Computed properties of HfAlTaN3 (P3m1)

HfAlTaN3 was modelled from HfTiNbN3 (P3m1; itself made from TiN by substitution) by replacing Nb by Ta, then replacing Ti by Al.

Method
LDA: plane-wave DFT (VASP), gave the structure
PET-OMat-S: machine-learned potential, relaxed for itself

Computing times, on virtual CPUs of a shared server
Method | k-points | One run
LDA (VASP) | 15×15×5 | 97 s on 1 CPU
PET-OMat-S | n/a | under 1 s on 1 CPU
One run is the wall time to compute the 6-atom cell from scratch, at fixed geometry with those k-points, plus any analysis of its bands, orbitals and charges, which differs between methods.

The density of states is a broadened average over interpolated bands, and can be 20% or more from the value at the Fermi level itself.

Structure
data_HfAlTaN3
_symmetry_space_group_name_H-M 'P3m1'
_symmetry_Int_Tables_number 156
_cell_length_a 3.033
_cell_length_b 3.033
_cell_length_c 7.535
_cell_angle_alpha 90
_cell_angle_beta 90
_cell_angle_gamma 120
loop_
_atom_site_label
_atom_site_fract_x
_atom_site_fract_y
_atom_site_fract_z
N1 0.3333 0.6667 0.1468
N2 0 0 0.5002
N3 0.6667 0.3333 0.8525
Al1 0 0 0.0004
Ta1 0.6667 0.3333 0.3377
Hf1 0.3333 0.6667 0.6625

Properties
Formation energy (eV/atom): LDA gives −1.624, PET-OMat-S gives −1.252
Volume per atom (Å³): LDA gives 10.00, PET-OMat-S gives 10.39
Bulk modulus (GPa): PET-OMat-S gives 259
Density of states at E_F (states/eV per atom): LDA gives 0.19

It has no band gap in LDA, and the states at the Fermi level are mainly Ta d and Hf d.

Stability
At 0 K, PET-OMat-S finds it unstable, with imaginary vibration in a supercell of 24 atoms (down to 108i cm⁻¹).